Relaxed structures: Pt2Ni12Si7

One point defect at a time was put into Pt2Ni12Si7: Si vacancy (site 1 of 3); Pt vacancy (site 1 of 2); Pt vacancy (site 2 of 2). The perfect cell has 42 atoms. Its lattice was held, and the atoms relaxed.

A neutral Si vacancy (site 1 of 3) in Pt2Ni12Si7 (P-6), 42-atom cell, relaxed in r2SCAN:
{"group": "P-6", "cell": {"a": 9.899, "c": 5.571}, "sites": [["Ni", "3j", 0.1156, 0.7073, 0], ["Ni", "3j", 0.4232, 0.1825, 0], ["Ni", "3k", 0.1173, 0.711, 0.5], ["Ni", "3k", 0.408, 0.1698, 0.5], ["Ni", "6l", 0.0463, 0.2606, 0.246], ["Ni", "6l", 0.5166, 0.4218, 0.2581], ["Pt", "1a", 0, 0, 0], ["Pt", "1b", 0, 0, 0.5], ["Pt", "2h", "1/3", "2/3", 0.2496], ["Si", "1f", "2/3", "1/3", 0.5], ["Si", "3j", 0.0826, 0.4619, 0], ["Si", "3k", 0.0891, 0.4643, 0.5], ["Si", "6l", 0.2455, 0.2028, 0.2452]]}

A neutral Si vacancy (site 1 of 3) in Pt2Ni12Si7 (P-6), 42-atom cell, relaxed in PBEsol:
{"group": "P-6", "cell": {"a": 9.925, "c": 5.51}, "sites": [["Ni", "3j", 0.1803, 0.4247, 0], ["Ni", "3j", 0.4094, 0.2922, 0], ["Ni", "3k", 0.1675, 0.4092, 0.5], ["Ni", "3k", 0.4079, 0.2885, 0.5], ["Ni", "6l", 0.0952, 0.5811, 0.2575], ["Ni", "6l", 0.2591, 0.0468, 0.2461], ["Pt", "1a", 0, 0, 0], ["Pt", "1b", 0, 0, 0.5], ["Pt", "2i", "2/3", "1/3", 0.2494], ["Si", "1d", "1/3", "2/3", 0.5], ["Si", "3j", 0.4618, 0.0821, 0], ["Si", "3k", 0.4645, 0.0883, 0.5], ["Si", "6l", 0.0438, 0.7971, 0.2459]]}

A neutral Pt vacancy (site 1 of 2) in Pt2Ni12Si7 (P-6), 42-atom cell, relaxed in r2SCAN:
{"group": "P-6", "cell": {"a": 9.899, "c": 5.571}, "sites": [["Ni", "3j", 0.1128, 0.7082, 0], ["Ni", "3j", 0.4062, 0.1674, 0], ["Ni", "3k", 0.1166, 0.7083, 0.5], ["Ni", "3k", 0.4082, 0.1658, 0.5], ["Ni", "6l", 0.0485, 0.2582, 0.2475], ["Ni", "6l", 0.516, 0.4161, 0.2517], ["Pt", "1b", 0, 0, 0.5], ["Pt", "2h", "1/3", "2/3", 0.2495], ["Si", "1e", "2/3", "1/3", 0], ["Si", "1f", "2/3", "1/3", 0.5], ["Si", "3j", 0.0868, 0.4628, 0], ["Si", "3k", 0.0876, 0.4637, 0.5], ["Si", "6l", 0.2418, 0.1994, 0.2523]]}

A neutral Pt vacancy (site 1 of 2) in Pt2Ni12Si7 (P-6), 42-atom cell, relaxed in PBEsol:
{"group": "P-6", "cell": {"a": 9.925, "c": 5.51}, "sites": [["Ni", "3j", 0.1659, 0.4076, 0], ["Ni", "3j", 0.4064, 0.2917, 0], ["Ni", "3k", 0.1647, 0.4088, 0.5], ["Ni", "3k", 0.4088, 0.2914, 0.5], ["Ni", "6l", 0.0998, 0.5856, 0.2516], ["Ni", "6l", 0.2571, 0.0488, 0.2472], ["Pt", "1b", 0, 0, 0.5], ["Pt", "2i", "2/3", "1/3", 0.2498], ["Si", "1c", "1/3", "2/3", 0], ["Si", "1d", "1/3", "2/3", 0.5], ["Si", "3j", 0.4629, 0.0864, 0], ["Si", "3k", 0.4636, 0.0872, 0.5], ["Si", "6l", 0.0429, 0.8014, 0.251]]}

A neutral Pt vacancy (site 2 of 2) in Pt2Ni12Si7 (P-6), 42-atom cell, relaxed in r2SCAN:
{"group": "P-6", "cell": {"a": 9.899, "c": 5.571}, "sites": [["Ni", "3j", 0.0503, 0.2645, 0], ["Ni", "3j", 0.515, 0.419, 0], ["Ni", "3k", 0.0494, 0.2598, 0.5], ["Ni", "3k", 0.5161, 0.4156, 0.5], ["Ni", "6l", 0.1181, 0.7072, 0.2482], ["Ni", "6l", 0.4083, 0.1671, 0.2509], ["Pt", "1d", "1/3", "2/3", 0.5], ["Pt", "2g", 0, 0, 0.2492], ["Si", "2i", "2/3", "1/3", 0.2461], ["Si", "3j", 0.2449, 0.2032, 0], ["Si", "3k", 0.2448, 0.2027, 0.5], ["Si", "6l", 0.0897, 0.4653, 0.2531]]}

A neutral Pt vacancy (site 2 of 2) in Pt2Ni12Si7 (P-6), 42-atom cell, relaxed in PBEsol:
{"group": "P-6", "cell": {"a": 9.925, "c": 5.51}, "sites": [["Ni", "3j", 0.0997, 0.5856, 0], ["Ni", "3j", 0.2593, 0.0499, 0], ["Ni", "3k", 0.0968, 0.5835, 0.5], ["Ni", "3k", 0.2624, 0.0504, 0.5], ["Ni", "6l", 0.1653, 0.4092, 0.2489], ["Ni", "6l", 0.412, 0.2924, 0.2524], ["Pt", "1e", "2/3", "1/3", 0], ["Pt", "2g", 0, 0, 0.2504], ["Si", "2h", "1/3", "2/3", 0.2527], ["Si", "3j", 0.0428, 0.7972, 0], ["Si", "3k", 0.0428, 0.797, 0.5], ["Si", "6l", 0.4661, 0.0902, 0.2486]]}
